Relaxed structures from a DFT study of Ba on In's site in In2O3 (Ia-3)

They can include metastable forms and reference structures, such as a clean host or a free molecule. Learned potentials proposed many of the starting structures, and made any amorphous part.

A periodic cell (BaIn63O96, charge -1), relaxed in r2SCAN:
160
Lattice="-10.1568 -10.1568 0 -10.1568 0 -10.1568 0 -10.1568 -10.1568" pbc="T T T"
Ba -20.04 -20.041 -20.04
O -11.694 -11.547 -19.178
O -14.276 -13.817 -18.968
O -16.564 -16.193 -18.901
In -13.056 -15.251 -17.776
In -12.429 -10.11 -17.741
In -15.245 -12.703 -17.439
In -10.211 -7.554 -17.364
O -16.583 -14.287 -16.671
O -8.839 -9.179 -16.725
O -16.193 -18.901 -16.564
O -14.286 -16.671 -16.583
O -13.921 -11.135 -16.646
O -11.139 -11.58 -16.529
O -18.9 -16.564 -16.193
O -13.817 -13.9 -16.206
O -11.587 -8.82 -16.11
In -17.776 -13.057 -15.251
In -7.628 -7.971 -15.255
In -12.703 -17.439 -15.245
In -15.238 -15.239 -15.239
In -12.701 -12.355 -15.229
In -10.159 -10.168 -15.241
O -13.817 -18.967 -14.276
O -16.671 -16.583 -14.287
O -11.588 -13.902 -14.273
O -8.728 -11.504 -14.284
O -13.83 -8.818 -14.263
O -11.134 -16.646 -13.921
O -16.206 -13.818 -13.9
O -14.273 -11.588 -13.902
O -9.186 -8.735 -13.917
O -11.133 -6.496 -13.885
O -13.9 -16.206 -13.817
O -18.967 -14.275 -13.817
O -8.818 -14.263 -13.831
O -11.498 -11.134 -13.789
O -6.43 -9.194 -13.825
In -15.251 -17.776 -13.057
In -10.163 -12.704 -13.049
In -17.439 -15.245 -12.704
In -12.354 -15.229 -12.701
In -13.05 -10.163 -12.704
In -7.967 -10.166 -12.713
In -2.855 -10.136 -12.694
In -12.364 -5.07 -12.69
In -10.11 -17.741 -12.429
In -15.229 -12.701 -12.355
In -5.07 -12.69 -12.365
In -10.172 -7.633 -12.37
O -11.546 -19.179 -11.694
O -8.82 -16.11 -11.587
O -13.902 -14.274 -11.588
O -16.529 -11.14 -11.58
O -6.432 -11.14 -11.604
O -11.513 -9.191 -11.591
O -8.831 -6.07 -11.609
O -11.134 -13.789 -11.498
O -19.179 -11.693 -11.546
O -9.19 -11.59 -11.513
O -14.284 -8.728 -11.504
O -4.165 -8.739 -11.515
O -6.067 -6.515 -11.514
O -11.137 -3.652 -11.484
O -8.755 -8.835 -11.152
O -11.579 -16.53 -11.14
O -16.646 -13.921 -11.135
O -6.496 -13.885 -11.134
O -13.788 -11.499 -11.134
O -3.651 -11.485 -11.137
O -11.603 -6.433 -11.14
In -7.553 -17.364 -10.211
In -10.168 -15.241 -10.159
In -12.704 -13.05 -10.163
In -7.633 -12.37 -10.172
In -15.24 -10.159 -10.168
In -10.173 -10.174 -10.174
In -5.111 -10.171 -10.178
In -12.712 -7.967 -10.166
In -2.6 -7.921 -10.217
In -7.642 -7.292 -10.176
In -10.177 -5.111 -10.171
In -5.094 -5.091 -10.165
In -17.741 -12.429 -10.111
In -12.694 -2.855 -10.136
O -8.735 -13.916 -9.185
O -11.59 -11.513 -9.191
O -16.724 -8.839 -9.179
O -6.557 -8.838 -9.213
O -13.825 -6.43 -9.194
O -3.701 -6.413 -9.207
O -8.752 -3.84 -9.222
O -9.179 -16.724 -8.839
O -14.263 -13.831 -8.819
O -16.109 -11.586 -8.82
O -6.069 -11.609 -8.832
O -8.834 -11.152 -8.755
O -3.841 -9.221 -8.752
O -11.151 -8.756 -8.835
O -9.213 -6.558 -8.838
O -11.504 -14.284 -8.728
O -13.916 -9.185 -8.735
O -6.443 -6.069 -8.748
O -11.515 -4.165 -8.739
O -1.315 -8.435 -8.611
O -8.609 -1.315 -8.434
In -10.165 -12.713 -7.967
In -15.255 -7.628 -7.971
In -5.107 -7.637 -7.984
In -10.217 -2.6 -7.921
In -7.971 -15.255 -7.628
In -17.363 -10.211 -7.554
In -12.37 -10.172 -7.633
In -7.291 -10.176 -7.642
In -7.984 -5.107 -7.637
In -2.898 -5.106 -7.63
In -10.176 -7.643 -7.292
In -5.056 -2.559 -7.268
O -8.837 -9.213 -6.558
O -13.884 -11.134 -6.496
O -11.513 -6.068 -6.515
O -6.431 -4.125 -6.523
O -9.194 -13.825 -6.43
O -11.139 -11.604 -6.432
O -6.069 -8.748 -6.443
O -4.125 -6.523 -6.431
O -1.369 -5.998 -6.447
O -9.207 -3.701 -6.413
O -6.514 -11.514 -6.068
O -11.609 -8.832 -6.07
O -8.748 -6.443 -6.07
O -3.652 -3.754 -6.043
O -6.447 -1.37 -5.998
In -12.689 -12.364 -5.07
In -10.171 -10.178 -5.111
In -5.09 -10.165 -5.095
In -7.637 -7.984 -5.107
In -2.559 -7.268 -5.056
In -10.165 -5.095 -5.09
In -5.094 -5.094 -5.094
In -0.009 -5.057 -5.055
In -7.63 -2.898 -5.106
In -5.055 -0.009 -5.057
O -8.739 -11.515 -4.165
O -6.523 -6.431 -4.125
O -1.425 -3.732 -4.086
O -9.222 -8.752 -3.841
O -6.043 -3.653 -3.754
O -11.484 -11.137 -3.652
O -6.413 -9.206 -3.702
O -3.754 -6.043 -3.652
O -4.086 -1.425 -3.732
In -10.136 -12.694 -2.855
In -5.106 -7.63 -2.898
In -7.92 -10.217 -2.6
In -7.268 -5.056 -2.559
O -5.997 -6.447 -1.369
O -3.732 -4.087 -1.425
O -8.434 -8.61 -1.315
In -5.057 -5.055 -0.009

A periodic cell (BaIn31O48, charge -1), relaxed in HSE06:
80
Lattice="0 0 -10.1568 0 10.1568 0 10.1568 0 0" pbc="T T T"
In 7.625 7.301 -10.12
In 2.579 7.883 -10.11
Ba 0.233 0.233 -9.924
O 3.555 1.309 -9.189
O 6.453 3.748 -9.191
O 1.42 6.311 -9.196
O 8.611 8.749 -8.983
O 0.968 3.555 -8.848
O 6.057 6.482 -8.794
O 4.194 8.717 -8.814
O 6.311 0.961 -8.737
O 3.735 4.104 -8.749
O 8.813 5.993 -8.716
O 8.848 1.692 -8.623
O 1.534 8.848 -8.466
In 5.043 2.525 -7.975
In 10.106 7.561 -7.901
In 7.882 0.047 -7.577
In 2.181 5.044 -7.632
In 7.259 5.055 -7.614
In 2.938 10.101 -7.568
In 5.107 7.607 -7.258
In 10.101 2.589 -7.219
O 1.308 0.968 -6.602
O 3.732 6.03 -6.51
O 6.418 9.191 -6.458
O 4.103 1.408 -6.421
O 6.03 3.647 -6.425
O 8.788 4.145 -6.445
O 0.965 6.453 -6.41
O 9.176 8.73 -6.356
O 1.408 3.736 -6.053
O 8.717 1.342 -5.963
O 6.509 6.422 -6.03
O 3.712 8.788 -6.012
In 2.525 2.182 -5.113
In 5.078 5.078 -5.079
In 10.155 5.099 -5.057
In 2.543 7.259 -5.102
In -0.001 10.148 -5.094
In 5.099 10.156 -5.058
In 7.607 2.899 -5.049
In 7.636 7.97 -5.043
O 1.441 8.813 -4.164
O 6.482 1.363 -4.1
O 3.646 3.732 -4.127
O 8.747 6.436 -4.078
O 0.961 1.42 -3.846
O 3.747 0.966 -3.704
O 9.191 3.699 -3.739
O 1.363 6.057 -3.675
O 4.127 6.509 -3.735
O 6.079 8.747 -3.721
O 6.422 4.127 -3.648
O 8.844 9.184 -3.607
In 5.055 2.543 -2.898
In 0.036 7.626 -2.856
In 2.256 10.107 -2.596
In 7.301 0.037 -2.531
In 2.899 5.108 -2.55
In 7.969 5.115 -2.521
In 0.047 2.58 -2.275
In 5.114 7.636 -2.188
O 8.749 1.175 -1.546
O 4.145 3.712 -1.369
O 1.342 4.194 -1.44
O 6.435 6.079 -1.41
O 1.174 8.612 -1.408
O 3.801 9.176 -1.427
O 5.992 1.441 -1.343
O 1.692 1.534 -1.309
O 9.184 6.55 -1.313
O 8.729 3.801 -0.981
O 3.698 6.418 -0.966
O 6.55 8.844 -0.973
In 7.561 2.256 -0.05
In 2.589 2.938 -0.056
In 5.063 0 -0.009
In 5.099 5.1 -0.002
In 10.148 5.063 -0.001

A periodic cell (BaIn31O48, net moment 1 μB), relaxed in HSE06:
80
Lattice="0 0 -10.1568 0 10.1568 0 10.1568 0 0" pbc="T T T"
In 7.629 7.297 -10.121
In 2.578 7.882 -10.11
Ba 0.204 0.227 -9.941
O 3.651 1.312 -9.187
O 6.435 3.754 -9.201
O 1.43 6.283 -9.184
O 8.622 8.756 -8.972
O 0.906 3.461 -8.868
O 6.058 6.483 -8.793
O 4.217 8.733 -8.814
O 6.435 1.004 -8.703
O 8.72 1.758 -8.677
O 3.707 4.094 -8.748
O 8.82 5.995 -8.717
O 1.538 8.852 -8.482
In 5.048 2.559 -7.952
In 10.125 7.545 -7.898
In 2.187 5.042 -7.616
In 7.266 5.062 -7.612
In 2.949 10.096 -7.57
In 7.891 10.099 -7.513
In 5.097 7.589 -7.251
In 10.108 2.598 -7.173
O 1.294 0.963 -6.633
O 3.739 6.025 -6.507
O 4.107 1.408 -6.425
O 6.042 3.65 -6.421
O 8.793 4.137 -6.448
O 0.973 6.45 -6.4
O 6.396 9.162 -6.44
O 9.185 8.697 -6.338
O 1.424 3.74 -6.056
O 8.715 1.323 -6.029
O 6.515 6.41 -6.026
O 3.702 8.786 -6.011
In 2.536 2.183 -5.113
In 7.607 2.89 -5.05
In 5.082 5.079 -5.069
In 2.547 7.255 -5.09
In 0.013 10.131 -5.092
In 0.004 5.101 -5.049
In 7.629 7.945 -5.021
In 5.09 10.144 -5.047
O 6.492 1.354 -4.105
O 3.643 3.735 -4.128
O 8.754 6.432 -4.071
O 1.448 8.811 -4.148
O 0.962 1.424 -3.866
O 9.19 3.688 -3.755
O 3.747 0.965 -3.704
O 1.36 6.057 -3.661
O 4.128 6.507 -3.732
O 6.082 8.741 -3.712
O 6.421 4.118 -3.644
O 8.852 9.185 -3.611
In 5.044 2.546 -2.913
In 0.043 7.629 -2.844
In 2.265 10.098 -2.592
In 7.311 0.025 -2.544
In 2.897 5.107 -2.546
In 7.961 5.132 -2.539
In 0.065 2.583 -2.295
In 5.111 7.629 -2.188
O 8.741 1.198 -1.557
O 5.968 1.427 -1.352
O 4.153 3.711 -1.369
O 1.345 4.178 -1.431
O 6.433 6.087 -1.409
O 1.157 8.636 -1.382
O 3.805 9.168 -1.427
O 1.694 1.517 -1.302
O 9.186 6.563 -1.307
O 8.732 3.834 -1.011
O 3.688 6.42 -0.963
O 6.567 8.857 -0.962
In 7.499 2.347 -0.194
In 2.602 2.92 -0.066
In 5.082 5.114 -0.001
In 10.15 5.068 -0.009
In 5.083 10.139 -0.022

A periodic cell (BaIn31O48, charge +1, net moment 2 μB), relaxed in HSE06:
80
Lattice="0 0 -10.1568 0 10.1568 0 10.1568 0 0" pbc="T T T"
Ba 0.054 0.054 -10.105
In 7.588 7.255 -10.146
In 2.616 7.865 -10.127
O 3.593 1.315 -9.195
O 6.464 3.755 -9.183
O 1.415 6.365 -9.177
O 8.606 8.737 -8.993
O 0.963 3.592 -8.843
O 6.036 6.49 -8.808
O 4.134 8.726 -8.81
O 6.367 0.983 -8.742
O 8.95 1.588 -8.712
O 3.735 4.104 -8.74
O 8.801 6.011 -8.736
O 1.446 8.951 -8.569
In 5.05 2.539 -7.962
In 10.099 7.527 -7.877
In 2.196 5.051 -7.62
In 7.254 5.072 -7.608
In 2.926 10.14 -7.574
In 7.864 0.026 -7.543
In 5.083 7.6 -7.261
In 10.14 2.585 -7.231
O 1.315 0.964 -6.566
O 8.8 4.127 -6.487
O 3.732 6.037 -6.509
O 6.393 9.174 -6.468
O 4.104 1.419 -6.423
O 6.036 3.65 -6.425
O 0.975 6.465 -6.403
O 9.168 8.735 -6.376
O 1.419 3.737 -6.054
O 8.723 1.348 -6.027
O 6.504 6.419 -6.041
O 3.671 8.801 -6.031
In 2.538 2.197 -5.108
In 7.599 2.897 -5.074
In 5.077 5.078 -5.081
In 10.154 5.084 -5.076
In 2.55 7.255 -5.088
In 7.615 7.956 -5.053
In 5.081 10.155 -5.075
In 10.152 10.153 -5.085
O 6.49 1.35 -4.122
O 3.649 3.734 -4.123
O 8.736 6.425 -4.101
O 1.423 8.802 -4.144
O 0.98 1.417 -3.795
O 9.174 3.69 -3.764
O 3.755 0.977 -3.695
O 6.419 4.118 -3.655
O 1.349 6.038 -3.668
O 4.117 6.504 -3.739
O 6.057 8.738 -3.733
O 8.835 9.19 -3.612
In 5.07 2.551 -2.904
In 0.01 7.589 -2.906
In 7.253 0.012 -2.569
In 2.896 5.084 -2.559
In 2.281 10.105 -2.632
In 7.956 5.105 -2.542
In 0.03 2.616 -2.293
In 5.105 7.616 -2.203
O 8.736 1.165 -1.552
O 6.011 1.422 -1.358
O 4.128 3.673 -1.358
O 1.348 4.136 -1.434
O 6.425 6.059 -1.421
O 1.164 8.608 -1.42
O 3.779 9.168 -1.424
O 9.189 6.548 -1.323
O 1.589 1.448 -1.209
O 8.734 3.782 -0.991
O 3.689 6.395 -0.984
O 6.545 8.837 -0.969
In 7.524 2.282 -0.06
In 2.583 2.926 -0.021
In 5.083 5.082 -0.005
In 10.152 5.074 -0.006
In 5.073 10.153 -0.006

A periodic cell (BaIn31O48, charge +3, net moment 2 μB), relaxed in HSE06:
80
Lattice="0 0 -10.1568 0 10.1568 0 10.1568 0 0" pbc="T T T"
In 0.005 5.004 -10.151
In 5.137 5.083 -10.154
In 7.495 2.309 -10.093
In 7.604 7.254 -10.141
In 2.797 7.756 -9.885
Ba 0.554 0.551 -9.543
O 3.523 1.28 -9.206
O 6.468 3.798 -9.152
O 1.458 6.257 -9.191
O 8.634 8.86 -8.97
O 0.97 3.506 -8.857
O 8.826 6.026 -8.78
O 6.07 6.504 -8.802
O 6.256 1.007 -8.733
O 3.755 4.104 -8.738
O 4.283 8.744 -8.749
O 8.806 1.724 -8.613
O 1.605 8.788 -8.504
In 5.013 2.555 -7.931
In 0.051 7.475 -7.941
In 2.214 5.009 -7.593
In 7.263 5.081 -7.602
In 7.793 0.161 -7.53
In 2.993 10.075 -7.513
In 10.074 2.646 -7.179
In 5.102 7.571 -7.218
O 1.286 0.923 -6.646
O 9.134 8.721 -6.592
O 3.728 6.028 -6.491
O 6.39 9.195 -6.459
O 4.093 1.405 -6.405
O 6.036 3.635 -6.414
O 8.78 4.177 -6.448
O 0.984 6.471 -6.375
O 1.412 3.73 -6.052
O 8.728 1.355 -5.971
O 6.482 6.391 -6.047
O 3.663 8.777 -5.948
In 2.562 2.21 -5.137
In 7.598 2.899 -5.062
In 5.066 5.046 -5.082
In 0 5.098 -5.074
In 7.572 7.923 -5.145
In 5.084 10.148 -5.06
In 0.006 10.155 -5.148
In 2.54 7.245 -5.041
O 6.512 1.324 -4.107
O 3.653 3.72 -4.111
O 8.673 6.389 -4.127
O 0.996 1.423 -3.887
O 1.373 8.796 -3.926
O 8.741 9.157 -3.867
O 9.217 3.682 -3.751
O 3.817 0.988 -3.668
O 6.438 4.098 -3.658
O 4.112 6.476 -3.721
O 5.991 8.677 -3.731
O 1.328 6.058 -3.65
In 10.03 7.564 -3.001
In 5.128 2.548 -2.896
In 2.296 0.078 -2.64
In 2.931 5.094 -2.57
In 7.194 10.056 -2.647
In 7.972 5.045 -2.538
In 0.246 2.715 -2.361
In 5.078 7.577 -2.185
O 9.148 0.361 -1.597
O 9.963 9.508 -1.564
O 6.223 1.382 -1.367
O 4.217 3.674 -1.363
O 1.408 4.234 -1.419
O 6.489 6.039 -1.417
O 1.681 1.568 -1.319
O 9.253 6.544 -1.33
O 3.523 9.106 -1.32
O 8.817 3.554 -1.052
O 3.74 6.389 -0.951
O 6.481 8.806 -0.971
In 2.66 2.977 -0.059
In 5.043 0.014 -0.012

A periodic cell (BaIn31O48, net moment 1 μB), relaxed in HSE06:
80
Lattice="0 0 -10.1568 0 10.1568 0 10.1568 0 0" pbc="T T T"
In 0.001 5.077 -10.156
In 5.071 5.106 -10.152
Ba 0.059 0.108 -10.067
In 7.613 7.273 -10.11
In 2.587 7.89 -10.097
O 3.678 1.319 -9.183
O 6.432 3.755 -9.201
O 1.436 6.303 -9.173
O 0.913 3.489 -8.861
O 8.572 8.71 -8.919
O 6.046 6.474 -8.785
O 4.209 8.734 -8.809
O 6.447 1.008 -8.689
O 8.715 1.711 -8.697
O 3.704 4.094 -8.743
O 8.822 5.985 -8.712
O 1.504 8.892 -8.508
In 5.049 2.561 -7.95
In 10.12 7.551 -7.884
In 2.188 5.042 -7.613
In 7.267 5.06 -7.607
In 2.927 10.111 -7.586
In 7.902 10.117 -7.492
In 10.109 2.585 -7.202
In 5.1 7.596 -7.248
O 1.304 0.972 -6.606
O 8.795 4.13 -6.451
O 3.739 6.028 -6.502
O 4.104 1.412 -6.427
O 6.041 3.656 -6.42
O 0.974 6.458 -6.399
O 6.397 9.171 -6.433
O 9.191 8.711 -6.318
O 1.418 3.738 -6.061
O 8.73 1.335 -6.012
O 6.518 6.418 -6.021
O 3.695 8.791 -6.023
In 2.536 2.19 -5.115
In 0.007 5.095 -5.058
In 5.085 5.085 -5.068
In 2.553 7.261 -5.089
In 0.021 10.145 -5.074
In 5.078 10.152 -5.058
In 7.613 2.898 -5.046
In 7.629 7.952 -5.016
O 1.453 8.818 -4.153
O 6.478 1.364 -4.119
O 3.647 3.739 -4.129
O 8.758 6.436 -4.074
O 0.976 1.434 -3.844
O 9.195 3.702 -3.752
O 3.747 0.97 -3.7
O 1.367 6.049 -3.671
O 4.131 6.511 -3.728
O 6.076 8.748 -3.712
O 6.427 4.125 -3.641
O 8.856 9.19 -3.59
In 5.044 2.553 -2.911
In 0.052 7.615 -2.863
In 7.286 0.039 -2.562
In 2.28 10.103 -2.583
In 2.901 5.11 -2.542
In 7.968 5.139 -2.535
In 0.08 2.604 -2.291
In 5.114 7.633 -2.183
O 8.704 1.257 -1.623
O 4.141 3.707 -1.367
O 1.353 4.18 -1.425
O 6.431 6.085 -1.406
O 1.203 8.59 -1.416
O 3.825 9.18 -1.422
O 5.966 1.434 -1.348
O 1.665 1.49 -1.258
O 9.192 6.58 -1.3
O 8.736 3.853 -1
O 3.692 6.424 -0.958
O 6.586 8.863 -0.957
In 7.505 2.361 -0.189
In 2.59 2.902 -0.05
In 5.098 10.142 -0.014

A periodic cell (BaIn31O48, charge +2, net moment 3 μB), relaxed in HSE06:
80
Lattice="0 0 -10.1568 0 10.1568 0 10.1568 0 0" pbc="T T T"
Ba 0.023 0.026 -10.133
In 7.595 7.276 -10.125
O 3.58 1.3 -9.209
O 6.433 3.756 -9.201
O 1.418 6.431 -9.152
O 0.947 3.576 -8.859
O 8.582 8.709 -8.924
O 6.03 6.494 -8.802
O 4.089 8.721 -8.823
O 6.434 1.007 -8.738
O 8.846 1.78 -8.73
O 3.724 4.117 -8.729
O 8.79 5.955 -8.741
O 1.43 8.852 -8.383
In 5.062 2.553 -7.964
In 9.974 7.465 -7.809
In 2.194 5.063 -7.607
In 7.239 5.057 -7.608
In 2.973 10.136 -7.538
In 7.856 10.114 -7.516
In 5.073 7.586 -7.262
In 10.132 2.62 -7.185
O 1.299 0.95 -6.58
O 8.794 4.14 -6.468
O 3.728 6.033 -6.506
O 6.367 9.156 -6.47
O 4.116 1.43 -6.433
O 6.032 3.653 -6.429
O 0.957 6.435 -6.403
O 9.141 8.715 -6.31
O 8.721 1.335 -6.065
O 1.428 3.726 -6.043
O 6.508 6.412 -6.036
O 3.69 8.796 -6.019
In 2.551 2.195 -5.096
In 7.585 2.897 -5.085
In 5.084 5.085 -5.074
In 10.15 5.088 -5.056
In 2.55 7.241 -5.102
In 10.139 10.145 -5.069
In 5.102 10.151 -5.071
In 7.602 7.94 -5.017
O 1.418 8.791 -4.204
O 6.493 1.357 -4.127
O 3.652 3.729 -4.126
O 8.746 6.434 -4.077
O 9.155 3.689 -3.791
O 3.755 0.958 -3.724
O 1.006 1.419 -3.725
O 1.356 6.031 -3.665
O 4.122 6.509 -3.747
O 6.082 8.747 -3.725
O 6.411 4.122 -3.65
O 8.858 9.202 -3.582
In 5.056 2.551 -2.918
In 0.033 7.596 -2.883
In 2.351 9.975 -2.694
In 7.275 0.034 -2.563
In 2.896 5.074 -2.574
In 7.939 5.143 -2.556
In 10.114 2.641 -2.304
In 5.141 7.603 -2.219
O 8.709 1.235 -1.577
O 5.954 1.418 -1.367
O 4.139 3.69 -1.363
O 1.335 4.091 -1.438
O 6.433 6.083 -1.412
O 1.234 8.583 -1.45
O 3.848 9.141 -1.443
O 1.778 1.43 -1.308
O 9.201 6.577 -1.299
O 8.714 3.85 -1.018
O 3.687 6.367 -1.003
O 6.576 8.86 -0.956
In 7.464 2.352 -0.185
In 2.62 2.974 -0.024
In 5.087 5.103 -0.008
In 10.144 5.089 -0.02
In 2.639 7.854 -0.045
In 5.089 10.139 -0.014

A periodic cell (BaIn31O48, net moment 1 μB), relaxed in DD-RSH-CAM:
80
Lattice="0 0 -10.1568 0 10.1568 0 10.1568 0 0" pbc="T T T"
In 0.001 5.066 -10.15
Ba 0.05 0.077 -10.097
In 5.066 5.101 -10.146
In 7.607 7.263 -10.112
In 2.592 7.886 -10.097
In 5.108 10.139 -10.141
O 3.665 1.315 -9.18
O 6.428 3.75 -9.21
O 1.425 6.309 -9.164
O 8.565 8.71 -8.919
O 0.938 3.509 -8.846
O 6.049 6.464 -8.777
O 4.199 8.729 -8.792
O 6.47 1.005 -8.735
O 8.866 1.87 -8.746
O 3.71 4.084 -8.745
O 8.815 5.99 -8.718
O 1.498 8.9 -8.518
In 5.07 2.522 -7.967
In 10.123 7.55 -7.88
In 2.207 5.055 -7.619
In 7.269 5.059 -7.608
In 2.927 10.105 -7.581
In 7.846 10.091 -7.515
In 0.023 2.618 -7.156
In 5.09 7.584 -7.242
O 1.324 0.981 -6.573
O 3.737 6.03 -6.484
O 4.109 1.396 -6.428
O 6.053 3.657 -6.439
O 8.807 4.132 -6.44
O 0.974 6.455 -6.4
O 6.385 9.149 -6.419
O 9.17 8.722 -6.329
O 8.721 1.34 -6.103
O 1.449 3.754 -6.042
O 6.509 6.415 -6.019
O 3.691 8.782 -6.018
In 2.55 2.177 -5.103
In 7.615 2.896 -5.065
In 5.089 5.077 -5.067
In 2.552 7.258 -5.077
In 0.011 10.144 -5.088
In 5.072 10.142 -5.056
In 0.009 5.105 -5.05
In 7.626 7.949 -5.012
O 1.438 8.813 -4.15
O 6.48 1.361 -4.135
O 3.667 3.725 -4.123
O 8.761 6.438 -4.067
O 0.966 1.428 -3.85
O 9.2 3.7 -3.756
O 3.745 0.963 -3.701
O 6.441 4.116 -3.657
O 1.371 6.052 -3.67
O 4.127 6.496 -3.714
O 6.072 8.75 -3.705
O 8.845 9.191 -3.606
In 5.05 2.552 -2.918
In 0.048 7.613 -2.866
In 7.273 0.032 -2.564
In 2.283 10.102 -2.584
In 2.903 5.103 -2.534
In 7.971 5.133 -2.53
In 0.066 2.599 -2.292
In 5.112 7.632 -2.17
O 8.683 1.252 -1.615
O 5.953 1.421 -1.372
O 4.136 3.707 -1.37
O 1.352 4.172 -1.419
O 6.43 6.078 -1.399
O 1.211 8.581 -1.429
O 3.82 9.175 -1.4
O 1.648 1.491 -1.266
O 9.189 6.568 -1.303
O 8.73 3.843 -1.004
O 6.575 8.849 -0.958
O 3.697 6.422 -0.95
In 7.467 2.35 -0.203
In 2.591 2.897 -0.047

A periodic cell (BaIn31O48, charge +3, net moment 2 μB), relaxed in DD-RSH-CAM:
80
Lattice="0 0 -10.1568 0 10.1568 0 10.1568 0 0" pbc="T T T"
In 5.047 0.007 -10.154
In 5.136 5.074 -10.155
In 7.502 2.306 -10.076
In 0.018 5.022 -10.147
In 2.806 7.752 -9.877
Ba 0.563 0.558 -9.552
O 3.534 1.283 -9.2
O 1.469 6.261 -9.17
O 6.476 3.799 -9.148
O 8.532 8.883 -9.109
O 0.972 3.522 -8.854
O 8.837 6.096 -8.771
O 6.07 6.49 -8.806
O 6.266 1.008 -8.726
O 3.758 4.092 -8.742
O 4.273 8.743 -8.736
O 8.818 1.698 -8.605
O 1.596 8.792 -8.508
In 5.023 2.552 -7.927
In 0.08 7.482 -7.888
In 2.229 5.002 -7.587
In 7.269 5.091 -7.602
In 7.807 0.16 -7.508
In 2.989 10.075 -7.506
In 10.079 2.64 -7.179
In 5.108 7.57 -7.216
O 1.294 0.93 -6.632
O 9.154 8.751 -6.579
O 8.786 4.176 -6.456
O 3.737 6.028 -6.483
O 6.397 9.193 -6.457
O 4.091 1.4 -6.408
O 6.043 3.647 -6.42
O 1.008 6.455 -6.363
O 1.411 3.724 -6.057
O 6.486 6.403 -6.054
O 8.732 1.371 -5.962
O 3.666 8.774 -5.952
In 7.594 7.932 -5.158
In 2.563 2.209 -5.135
In 7.596 2.901 -5.066
In 5.074 5.048 -5.084
In 0.005 5.091 -5.075
In 5.084 10.145 -5.061
In 10.15 10.15 -5.144
In 2.549 7.243 -5.034
O 6.5 1.328 -4.104
O 3.665 3.717 -4.111
O 8.685 6.388 -4.146
O 0.996 1.423 -3.883
O 1.368 8.796 -3.91
O 8.727 9.152 -3.846
O 3.815 0.992 -3.676
O 9.22 3.69 -3.748
O 6.446 4.091 -3.668
O 1.335 6.056 -3.658
O 4.109 6.466 -3.717
O 5.979 8.684 -3.739
In 10.023 7.559 -3.018
In 5.129 2.546 -2.898
In 2.299 0.091 -2.647
In 7.978 5.04 -2.55
In 2.935 5.09 -2.57
In 7.173 10.048 -2.649
In 0.255 2.731 -2.362
In 5.066 7.579 -2.194
O 9.11 0.333 -1.568
O 9.917 9.504 -1.544
O 6.229 1.379 -1.357
O 4.213 3.675 -1.368
O 1.418 4.238 -1.411
O 6.48 6.019 -1.429
O 9.242 6.511 -1.358
O 1.678 1.577 -1.323
O 3.5 9.111 -1.307
O 8.83 3.553 -1.041
O 6.435 8.789 -0.989
O 3.75 6.391 -0.947
In 2.663 2.977 -0.059
In 7.578 7.222 -0.027

A periodic cell (BaIn31O48, charge +2, net moment 3 μB), relaxed in DD-RSH-CAM:
80
Lattice="0 0 -10.1568 0 10.1568 0 10.1568 0 0" pbc="T T T"
In 5.118 10.147 -10.156
In 2.623 2.961 -10.131
In 7.564 7.232 -10.104
O 3.656 1.327 -9.174
O 6.444 3.757 -9.199
O 1.404 6.504 -9.153
O 9.064 1.825 -8.878
O 6.503 1.006 -8.754
O 0.984 3.657 -8.832
O 6.001 6.481 -8.795
O 4.02 8.732 -8.816
O 8.502 8.653 -8.835
O 3.739 4.121 -8.721
O 8.788 5.965 -8.735
O 1.281 9.065 -8.334
In 5.089 2.542 -7.962
In 9.977 7.481 -7.789
In 2.196 5.09 -7.617
In 7.244 5.064 -7.606
In 2.96 0.028 -7.535
In 7.826 10.084 -7.474
In 5.049 7.585 -7.256
In 0.027 2.624 -7.198
O 1.326 0.985 -6.502
O 8.8 4.122 -6.487
O 3.721 6.038 -6.494
O 4.121 1.438 -6.419
O 6.038 3.665 -6.437
O 0.959 6.445 -6.402
O 6.341 9.138 -6.443
O 9.136 8.717 -6.262
O 8.731 1.342 -6.138
O 1.437 3.74 -6.038
O 6.495 6.414 -6.041
O 3.671 8.801 -6.037
In 2.541 2.197 -5.069
In 7.584 2.903 -5.109
In 5.076 5.077 -5.082
In 10.149 5.085 -5.083
In 2.551 7.245 -5.095
In 5.075 10.15 -5.074
In 10.146 0.003 -5.041
In 7.592 7.931 -5.007
O 6.481 1.364 -4.157
O 1.423 8.789 -4.194
O 3.664 3.722 -4.12
O 8.749 6.434 -4.08
O 9.137 3.715 -3.817
O 3.756 0.96 -3.714
O 1.005 1.405 -3.655
O 6.413 4.117 -3.663
O 1.363 6.002 -3.678
O 4.117 6.496 -3.745
O 6.077 8.75 -3.725
O 8.869 9.21 -3.535
In 5.063 2.553 -2.914
In 0.054 7.565 -2.927
In 2.369 9.977 -2.678
In 7.231 0.055 -2.594
In 2.902 5.05 -2.574
In 7.93 5.152 -2.566
In 10.083 2.684 -2.332
In 5.151 7.593 -2.228
O 8.652 1.324 -1.656
O 1.323 8.503 -1.506
O 5.964 1.424 -1.37
O 4.121 3.672 -1.358
O 1.342 4.021 -1.427
O 6.433 6.079 -1.409
O 3.896 9.137 -1.442
O 9.21 6.624 -1.289
O 1.824 1.282 -1.094
O 8.716 3.897 -1.022
O 3.714 6.342 -1.021
O 6.623 8.87 -0.948
Ba 9.872 9.873 -0.286
In 7.48 2.37 -0.181
In 2.684 7.827 -0.075
In 0.002 5.118 -0.012
In 5.085 5.076 -0.009
